Relaxed structures: ZrIr2Pt

In ZrIr2Pt, a fraction x of the Zr atoms was replaced by Hf. Every composition used one cell of 12 atoms with 3 of these sites, and the atoms and the lattice relaxed.

ZrIr2Pt (Cmmm), relaxed in r2SCAN (our DFT code):
{"group": "Cmmm", "cell": {"a": 5.652, "b": 5.654, "c": 3.921}, "sites": [["Ir", "4f", 0.25, 0.25, 0.5], ["Pt", "2b", 0, 0.5, 0], ["Zr", "2a", 0, 0, 0]]}

ZrIr2Pt (Cmmm), relaxed in PBEsol (our DFT code):
{"group": "Cmmm", "cell": {"a": 5.616, "b": 5.619, "c": 3.903}, "sites": [["Ir", "4f", 0.25, 0.25, 0.5], ["Pt", "2b", 0, 0.5, 0], ["Zr", "2a", 0, 0, 0]]}

ZrIr2Pt (Cmmm), relaxed in SCAN+rVV10 (VASP):
{"group": "Cmmm", "cell": {"a": 5.58, "b": 5.581, "c": 3.883}, "sites": [["Ir", "4f", 0.25, 0.25, 0.5], ["Pt", "2b", 0, 0.5, 0], ["Zr", "2a", 0, 0, 0]]}

ZrIr2Pt (started in Cmmm), relaxed in HSE06 (our DFT code):
{"group": "C2/m", "cell": {"a": 5.635, "b": 5.634, "c": 3.895, "beta": 90.02}, "sites": [["Ir", "4f", 0.25, 0.25, 0.5], ["Pt", "2b", 0, 0.5, 0], ["Zr", "2a", 0, 0, 0]]}

ZrIr2Pt (Cmmm), relaxed in optB88-vdW (SIESTA):
{"group": "Cmmm", "cell": {"a": 5.697, "b": 5.699, "c": 3.943}, "sites": [["Ir", "4f", 0.25, 0.25, 0.5], ["Pt", "2b", 0, 0.5, 0], ["Zr", "2a", 0, 0, 0]]}

HfZr2Ir6Pt3 (C2/m), relaxed in PBEsol (our DFT code):
{"group": "C2/m", "cell": {"a": 9.61, "b": 5.611, "c": 6.835, "beta": 90.96}, "sites": [["Hf", "2a", 0, 0, 0], ["Ir", "4e", 0.25, 0.25, 0], ["Ir", "8j", 0.0833, 0.2497, 0.3328], ["Pt", "2b", 0, 0.5, 0], ["Pt", "4i", 0.1665, 0, 0.6671], ["Zr", "4i", 0.1666, 0.5, 0.6659]]}

HfZr2Ir6Pt3 (C2/m), relaxed in SCAN+rVV10 (VASP):
{"group": "C2/m", "cell": {"a": 9.543, "b": 5.568, "c": 6.785, "beta": 90.88}, "sites": [["Hf", "2a", 0, 0, 0], ["Ir", "4e", 0.25, 0.25, 0], ["Ir", "8j", 0.0832, 0.249, 0.3318], ["Pt", "2b", 0, 0.5, 0], ["Pt", "4i", 0.1662, 0, 0.6679], ["Zr", "4i", 0.1664, 0.5, 0.6651]]}

HfZr2Ir6Pt3 (C2/m), relaxed in HSE06 (our DFT code):
{"group": "C2/m", "cell": {"a": 9.607, "b": 5.631, "c": 6.847, "beta": 91.22}, "sites": [["Hf", "2a", 0, 0, 0], ["Ir", "4e", 0.25, 0.25, 0], ["Ir", "8j", 0.0833, 0.2497, 0.333], ["Pt", "2b", 0, 0.5, 0], ["Pt", "4i", 0.1665, 0, 0.667], ["Zr", "4i", 0.1666, 0.5, 0.666]]}

HfZr2Ir6Pt3 (C2/m), relaxed in optB88-vdW (SIESTA):
{"group": "C2/m", "cell": {"a": 9.723, "b": 5.691, "c": 6.923, "beta": 91.15}, "sites": [["Hf", "2a", 0, 0, 0], ["Ir", "4e", 0.25, 0.25, 0], ["Ir", "8j", 0.0833, 0.2493, 0.3325], ["Pt", "2b", 0, 0.5, 0], ["Pt", "4i", 0.1664, 0, 0.6673], ["Zr", "4i", 0.1665, 0.5, 0.6655]]}

Hf2ZrIr6Pt3 (C2/m), relaxed in PBEsol (our DFT code):
{"group": "C2/m", "cell": {"a": 9.602, "b": 5.607, "c": 6.828, "beta": 90.95}, "sites": [["Hf", "4i", 0.1667, 0.5, 0.6674], ["Ir", "4e", 0.25, 0.25, 0], ["Ir", "8j", 0.0834, 0.2503, 0.3339], ["Pt", "2b", 0, 0.5, 0], ["Pt", "4i", 0.1668, 0, 0.6662], ["Zr", "2a", 0, 0, 0]]}

Hf2ZrIr6Pt3 (C2/m), relaxed in SCAN+rVV10 (VASP):
{"group": "C2/m", "cell": {"a": 9.523, "b": 5.556, "c": 6.771, "beta": 90.89}, "sites": [["Hf", "4i", 0.1668, 0.5, 0.668], ["Ir", "4e", 0.25, 0.25, 0], ["Ir", "8j", 0.0835, 0.2509, 0.3347], ["Pt", "2b", 0, 0.5, 0], ["Pt", "4i", 0.1671, 0, 0.6655], ["Zr", "2a", 0, 0, 0]]}

HfIr2Pt (Cmmm), relaxed in r2SCAN (our DFT code):
{"group": "Cmmm", "cell": {"a": 5.632, "b": 5.634, "c": 3.908}, "sites": [["Hf", "2a", 0, 0, 0], ["Ir", "4f", 0.25, 0.25, 0.5], ["Pt", "2b", 0, 0.5, 0]]}

HfIr2Pt (Cmmm), relaxed in PBEsol (our DFT code):
{"group": "Cmmm", "cell": {"a": 5.602, "b": 5.603, "c": 3.893}, "sites": [["Hf", "2a", 0, 0, 0], ["Ir", "4f", 0.25, 0.25, 0.5], ["Pt", "2b", 0, 0.5, 0]]}

HfIr2Pt (Cmmm), relaxed in SCAN+rVV10 (VASP):
{"group": "Cmmm", "cell": {"a": 5.545, "b": 5.547, "c": 3.857}, "sites": [["Hf", "2a", 0, 0, 0], ["Ir", "4f", 0.25, 0.25, 0.5], ["Pt", "2b", 0, 0.5, 0]]}

HfIr2Pt (Cmmm), relaxed in HSE06 (our DFT code):
{"group": "Cmmm", "cell": {"a": 5.624, "b": 5.625, "c": 3.888}, "sites": [["Hf", "2a", 0, 0, 0], ["Ir", "4f", 0.25, 0.25, 0.5], ["Pt", "2b", 0, 0.5, 0]]}

HfIr2Pt (Cmmm), relaxed in optB88-vdW (SIESTA):
{"group": "Cmmm", "cell": {"a": 5.677, "b": 5.679, "c": 3.936}, "sites": [["Hf", "2a", 0, 0, 0], ["Ir", "4f", 0.25, 0.25, 0.5], ["Pt", "2b", 0, 0.5, 0]]}
